Crystal record: Y2Ag4Ga3Si (Amm2)

Y2Ag4Ga3Si was modelled from YAg2Si2 (I4/mmm) by replacing 75% of the Si by Ga in an ordered pattern.

Structure relaxed by r2SCAN in a DFT program. Relaxed separately: the hybrid HSEsol, PBEsol and the machine-learned potential MACE-MPA-0.

Computing times, on virtual CPUs of a shared AMD EPYC server
Method | k-points | One run
r2SCAN | 9×8×9 | 4 min on 2 CPUs
PBEsol | 9×8×9 | 3.4 min on 1 CPU
r2SCAN (second run) | 9×8×9 | 81 s on 2 CPUs
HSEsol | 9×8×9 | 1.8 min on 16 CPUs
MACE-MPA-0 | n/a | under 1 s on 1 CPU
One run is the wall time to compute the 10-atom cell from scratch, at fixed geometry with those k-points, plus any analysis of its bands, orbitals and charges, which differs between methods.

HSEsol tends to make a metal's bands too wide and its moments too large, so a GGA is often nearer to measurement. HSEsol is HSE06's screened hybrid on PBEsol in place of PBE. The density of states is a broadened average over interpolated bands, and can be 20% or more from the value at the Fermi level itself.

The crystal is orthorhombic, Amm2 (No. 38), with a = 5.983 Å, b = 5.960 Å, c = 10.782 Å. Its sites are Ga 2b (1/2, 0, 0.1093), 2a (0, 0, 0.6093), 2b (1/2, 0, 0.8881); Si 2a (0, 0, 0.3918); Y 2a (0, 0, 0.9958), 2b (1/2, 0, 0.4993); Ag 8f (0.247, 0.247, 0.2516).

At 0 K, r2SCAN finds no imaginary vibration at the zone centre. Its r2SCAN energy of mixing from YAg2Si2 and YAg2Ga2 in the I4/mmm structure is −6 meV/atom.

Property | Method and value
Formation energy (eV/atom) | r2SCAN gives −0.416, PBEsol gives −0.437, MACE-MPA-0 gives −0.387
Volume per atom (Å³) | r2SCAN gives 19.22, HSEsol gives 18.81, PBEsol gives 18.71, MACE-MPA-0 gives 19.74
Bulk modulus (GPa) | MACE-MPA-0 gives 75
Density of states within 0.4 eV of E_F (states/eV per atom) | r2SCAN gives 0.38, HSEsol gives 0.32, PBEsol gives 0.41

It has no band gap in r2SCAN. It has none in HSEsol either.